Relaxed structures: Sr2HfSnO6

In Sr2HfSnO6, every Hf atom was replaced by Ti or Pb. Each began in the structure of Sr2HfSnO6, and the atoms and the lattice relaxed within its symmetry.

Sr2PbSnO6 (I4/m), unstable to distortion according to a learned potential, relaxed in PBE (VASP):
{"group": "I4/m", "cell": {"a": 5.834, "c": 8.561}, "sites": [["O", "4e", 0, 0, 0.256], ["O", "8h", 0.1758, 0.6887, 0.5], ["Pb", "2a", 0, 0, 0], ["Sn", "2b", 0, 0, 0.5], ["Sr", "4d", 0, 0.5, 0.25]]}

Sr2PbSnO6 (I4/m), unstable to distortion according to a learned potential, relaxed in LDA (SIESTA):
{"group": "I4/m", "cell": {"a": 5.697, "c": 8.476}, "sites": [["O", "4e", 0, 0, 0.256], ["O", "8h", 0.168, 0.6809, 0.5], ["Pb", "2a", 0, 0, 0], ["Sn", "2b", 0, 0, 0.5], ["Sr", "4d", 0, 0.5, 0.25]]}

Sr2TiSnO6 (I4/m), held on the lattice of Sr2HfSnO6, relaxed in PBE (VASP):
{"group": "I4/m", "cell": {"a": 5.769, "c": 8.304}, "sites": [["O", "4e", 0, 0, 0.2437], ["O", "8h", 0.2052, 0.2817, 0], ["Sn", "2b", 0, 0, 0.5], ["Sr", "4d", 0, 0.5, 0.25], ["Ti", "2a", 0, 0, 0]]}

Sr2TiSnO6 (I4/m), held on the lattice of Sr2HfSnO6, relaxed in LDA (SIESTA):
{"group": "I4/m", "cell": {"a": 5.644, "c": 8.185}, "sites": [["O", "4e", 0, 0, 0.2427], ["O", "8h", 0.1985, 0.7139, 0], ["Sn", "2b", 0, 0, 0.5], ["Sr", "4d", 0, 0.5, 0.25], ["Ti", "2a", 0, 0, 0]]}
